Relaxed structures: AgO

In AgO, every Ag atom was replaced by Li or Cu. Each began in the structure of AgO, and the atoms and the lattice relaxed within its symmetry.

AgO (P42/mmc), relaxed in SCAN+rVV10 (VASP):
{"group": "P4_2/mmc", "cell": {"a": 3.208, "c": 5.54}, "sites": [["Ag", "2c", 0, 0.5, 0], ["O", "2e", 0, 0, 0.25]]}

AgO (P42/mmc), relaxed in BLYP (SIESTA):
{"group": "P4_2/mmc", "cell": {"a": 3.363, "c": 5.675}, "sites": [["Ag", "2c", 0, 0.5, 0], ["O", "2e", 0, 0, 0.25]]}

LiO (P42/mmc), unstable to distortion according to a learned potential, relaxed in SCAN+rVV10 (VASP):
{"group": "P4_2/mmc", "cell": {"a": 3.288, "c": 3.776}, "sites": [["Li", "2c", 0, 0.5, 0], ["O", "2e", 0, 0, 0.25]]}

LiO (P42/mmc), unstable to distortion according to a learned potential, relaxed in BLYP (SIESTA):
{"group": "P4_2/mmc", "cell": {"a": 3.408, "c": 3.93}, "sites": [["Li", "2c", 0, 0.5, 0], ["O", "2e", 0, 0, 0.25]]}

CuO (P42/mmc), relaxed in SCAN+rVV10 (VASP):
{"group": "P4_2/mmc", "cell": {"a": 2.888, "c": 5.115}, "sites": [["Cu", "2c", 0, 0.5, 0], ["O", "2e", 0, 0, 0.25]]}

LiO (P42/mmc), held on the lattice of AgO, relaxed in SCAN+rVV10 (VASP):
{"group": "P4_2/mmc", "cell": {"a": 3.208, "c": 5.54}, "sites": [["Li", "2c", 0, 0.5, 0], ["O", "2e", 0, 0, 0.25]]}

LiO (P42/mmc), held on the lattice of AgO, relaxed in BLYP (SIESTA):
{"group": "P4_2/mmc", "cell": {"a": 3.363, "c": 5.675}, "sites": [["Li", "2c", 0, 0.5, 0], ["O", "2e", 0, 0, 0.25]]}
